Relaxed structures: CoCuIn2

In CoCuIn2, one In atom in 18 (next to 6 Cu) was replaced by Mg, Cd or Pb. All runs used one cell of 36 atoms, in which the atoms and the lattice relaxed.

Mg substituting for In (next to 6 Cu) in CoCuIn2 (P6/mmm), 1 in 18, spin-polarized, relaxed in r2SCAN:
{"group": "P6/mmm", "cell": {"a": 9.082, "c": 8.998}, "sites": [["Co", "3f", 0, 0.5, 0], ["Co", "6l", 0.1668, 0.3335, 0], ["Cu", "3g", 0, 0.5, 0.5], ["Cu", "6m", 0.1661, 0.3321, 0.5], ["In", "1a", 0, 0, 0], ["In", "2c", "1/3", "2/3", 0], ["In", "2d", "1/3", "2/3", 0.5], ["In", "12n", 0, 0.3319, 0.2506], ["Mg", "1b", 0, 0, 0.5]]}

Mg substituting for In (next to 6 Cu) in CoCuIn2 (P6/mmm), 1 in 18, spin-polarized, relaxed in PBEsol:
{"group": "P6/mmm", "cell": {"a": 9.024, "c": 8.827}, "sites": [["Co", "3f", 0, 0.5, 0], ["Co", "6l", 0.1666, 0.3331, 0], ["Cu", "3g", 0, 0.5, 0.5], ["Cu", "6m", 0.1663, 0.3325, 0.5], ["In", "1a", 0, 0, 0], ["In", "2c", "1/3", "2/3", 0], ["In", "2d", "1/3", "2/3", 0.5], ["In", "12n", 0, 0.3324, 0.2449], ["Mg", "1b", 0, 0, 0.5]]}

Mg substituting for In (next to 6 Cu) in CoCuIn2 (P6/mmm), 1 in 18, spin-polarized, relaxed in r2SCAN+rVV10:
{"group": "P6/mmm", "cell": {"a": 9.043, "c": 8.949}, "sites": [["Co", "3f", 0, 0.5, 0], ["Co", "6l", 0.1668, 0.3335, 0], ["Cu", "3g", 0, 0.5, 0.5], ["Cu", "6m", 0.166, 0.3321, 0.5], ["In", "1a", 0, 0, 0], ["In", "2c", "1/3", "2/3", 0], ["In", "2d", "1/3", "2/3", 0.5], ["In", "12n", 0, 0.332, 0.2506], ["Mg", "1b", 0, 0, 0.5]]}

Cd substituting for In (next to 6 Cu) in CoCuIn2 (P6/mmm), 1 in 18, spin-polarized, relaxed in r2SCAN:
{"group": "P6/mmm", "cell": {"a": 9.09, "c": 9.005}, "sites": [["Cd", "1b", 0, 0, 0.5], ["Co", "3f", 0, 0.5, 0], ["Co", "6l", 0.1667, 0.3335, 0], ["Cu", "3g", 0, 0.5, 0.5], ["Cu", "6m", 0.167, 0.3339, 0.5], ["In", "1a", 0, 0, 0], ["In", "2c", "1/3", "2/3", 0], ["In", "2d", "1/3", "2/3", 0.5], ["In", "12n", 0, 0.3325, 0.2501]]}

Cd substituting for In (next to 6 Cu) in CoCuIn2 (P6/mmm), 1 in 18, spin-polarized, relaxed in PBEsol:
{"group": "P6/mmm", "cell": {"a": 9.03, "c": 8.831}, "sites": [["Cd", "1b", 0, 0, 0.5], ["Co", "3f", 0, 0.5, 0], ["Co", "6l", 0.1666, 0.3333, 0], ["Cu", "3g", 0, 0.5, 0.5], ["Cu", "6m", 0.1669, 0.3338, 0.5], ["In", "1a", 0, 0, 0], ["In", "2c", "1/3", "2/3", 0], ["In", "2d", "1/3", "2/3", 0.5], ["In", "12n", 0, 0.3327, 0.2444]]}

Cd substituting for In (next to 6 Cu) in CoCuIn2 (P6/mmm), 1 in 18, spin-polarized, relaxed in r2SCAN+rVV10:
{"group": "P6/mmm", "cell": {"a": 9.051, "c": 8.954}, "sites": [["Cd", "1b", 0, 0, 0.5], ["Co", "3f", 0, 0.5, 0], ["Co", "6l", 0.1667, 0.3334, 0], ["Cu", "3g", 0, 0.5, 0.5], ["Cu", "6m", 0.1669, 0.3339, 0.5], ["In", "1a", 0, 0, 0], ["In", "2c", "1/3", "2/3", 0], ["In", "2d", "1/3", "2/3", 0.5], ["In", "12n", 0, 0.3325, 0.2502]]}

Pb substituting for In (next to 6 Cu) in CoCuIn2 (P6/mmm), 1 in 18, spin-polarized, relaxed in r2SCAN:
{"group": "P6/mmm", "cell": {"a": 9.114, "c": 9.048}, "sites": [["Co", "3f", 0, 0.5, 0], ["Co", "6l", 0.1667, 0.3334, 0], ["Cu", "3g", 0, 0.5, 0.5], ["Cu", "6m", 0.1694, 0.3388, 0.5], ["In", "1a", 0, 0, 0], ["In", "2c", "1/3", "2/3", 0], ["In", "2d", "1/3", "2/3", 0.5], ["In", "12n", 0, 0.3337, 0.2489], ["Pb", "1b", 0, 0, 0.5]]}

Pb substituting for In (next to 6 Cu) in CoCuIn2 (P6/mmm), 1 in 18, spin-polarized, relaxed in PBEsol:
{"group": "P6/mmm", "cell": {"a": 9.062, "c": 8.839}, "sites": [["Co", "3f", 0, 0.5, 0], ["Co", "6l", 0.1667, 0.3334, 0], ["Cu", "3g", 0, 0.5, 0.5], ["Cu", "6m", 0.1692, 0.3384, 0.5], ["In", "1a", 0, 0, 0], ["In", "2c", "1/3", "2/3", 0], ["In", "2d", "1/3", "2/3", 0.5], ["In", "12n", 0, 0.3337, 0.2429], ["Pb", "1b", 0, 0, 0.5]]}

Pb substituting for In (next to 6 Cu) in CoCuIn2 (P6/mmm), 1 in 18, spin-polarized, relaxed in r2SCAN+rVV10:
{"group": "P6/mmm", "cell": {"a": 9.074, "c": 8.996}, "sites": [["Co", "3f", 0, 0.5, 0], ["Co", "6l", 0.1667, 0.3334, 0], ["Cu", "3g", 0, 0.5, 0.5], ["Cu", "6m", 0.1693, 0.3386, 0.5], ["In", "1a", 0, 0, 0], ["In", "2c", "1/3", "2/3", 0], ["In", "2d", "1/3", "2/3", 0.5], ["In", "12n", 0, 0.3337, 0.2489], ["Pb", "1b", 0, 0, 0.5]]}
